Relaxed structures: PtSe2

Sheets with different numbers of (0001) layers were taken from layered PtSe2, stacked as in the bulk. Each sheet stands free in vacuum, and its atoms and in-plane lattice relaxed.

PtSe2 (R-3m), relaxed in HSE06+D3 (VASP):
{"group": "R-3m", "cell": {"a": 3.68, "c": 17.341}, "sites": [["Pt", "3a", 0, 0, 0], ["Se", "6c", 0, 0, 0.2582]]}

A sheet of PtSe2 (R-3m), 1 layer, relaxed in HSE06+D3 (VASP):
3
Lattice="3.6757 0 0 -1.8379 3.1833 0 0 0 15.6595" pbc="T T F"
Se 1.838 1.061 6.52
Pt 0 0 7.83
Se 0 2.122 9.14

A sheet of PtSe2 (R-3m), 1 layer, relaxed in rev-vdW-DF2 (Quantum ESPRESSO):
3
Lattice="3.7114 0 0 -1.8557 3.2141 0 0 0 15.6595" pbc="T T F"
Se 1.856 1.071 6.502
Pt 0 0 7.83
Se 0 2.143 9.158

A sheet of PtSe2 (R-3m), 1 layer, relaxed in r2SCAN+D3(BJ) (VASP):
3
Lattice="3.6876 0 0 -1.8438 3.1936 0 0 0 15.6595" pbc="T T F"
Se 1.844 1.065 6.504
Pt 0 0 7.83
Se 0 2.129 9.155

A sheet of PtSe2 (R-3m), 2 layers, relaxed in HSE06+D3 (VASP):
6
Lattice="3.677 0 0 -1.8385 3.1844 0 0 0 21.3509" pbc="T T F"
Se 1.839 1.061 6.449
Pt 0 0 7.759
Se 0 2.123 9.065
Se 0 0 12.286
Pt 0 2.123 13.592
Se 1.839 1.061 14.902

A sheet of PtSe2 (R-3m), 2 layers, relaxed in rev-vdW-DF2 (Quantum ESPRESSO):
6
Lattice="3.7146 0 0 -1.8573 3.217 0 0 0 21.3509" pbc="T T F"
Se 1.857 1.072 6.467
Pt 0 0 7.797
Se 0 2.145 9.124
Se 0 0 12.227
Pt 0 2.145 13.554
Se 1.857 1.072 14.884

A sheet of PtSe2 (R-3m), 2 layers, relaxed in r2SCAN+D3(BJ) (VASP):
6
Lattice="3.6899 0 0 -1.845 3.1956 0 0 0 21.3509" pbc="T T F"
Se 1.845 1.065 6.474
Pt 0 0 7.8
Se 0 2.13 9.121
Se 0 0 12.23
Pt 0 2.13 13.551
Se 1.845 1.065 14.877

A sheet of PtSe2 (R-3m), 3 layers, relaxed in HSE06+D3 (VASP):
9
Lattice="3.6789 0 0 -1.8394 3.186 0 0 0 27.0423" pbc="T T F"
Se 1.839 1.062 6.415
Pt 0 0 7.724
Se 0 2.124 9.027
Se 0 0 12.217
Pt 0 2.124 13.521
Se 1.839 1.062 14.825
Se 0 2.124 18.015
Pt 1.839 1.062 19.318
Se 0 0 20.627

A sheet of PtSe2 (R-3m), 3 layers, relaxed in rev-vdW-DF2 (Quantum ESPRESSO):
9
Lattice="3.7159 0 0 -1.8579 3.2181 0 0 0 27.0423" pbc="T T F"
Se 1.858 1.073 6.449
Pt 0 0 7.778
Se 0 2.145 9.105
Se 0 0 12.191
Pt 0 2.145 13.521
Se 1.858 1.073 14.851
Se 0 2.145 17.938
Pt 1.858 1.073 19.264
Se 0 0 20.594

A sheet of PtSe2 (R-3m), 3 layers, relaxed in r2SCAN+D3(BJ) (VASP):
9
Lattice="3.6903 0 0 -1.8452 3.1959 0 0 0 27.0423" pbc="T T F"
Se 1.845 1.065 6.454
Pt 0 0 7.78
Se 0 2.131 9.101
Se 0 0 12.199
Pt 0 2.131 13.521
Se 1.845 1.065 14.844
Se 0 2.131 17.942
Pt 1.845 1.065 19.263
Se 0 0 20.589
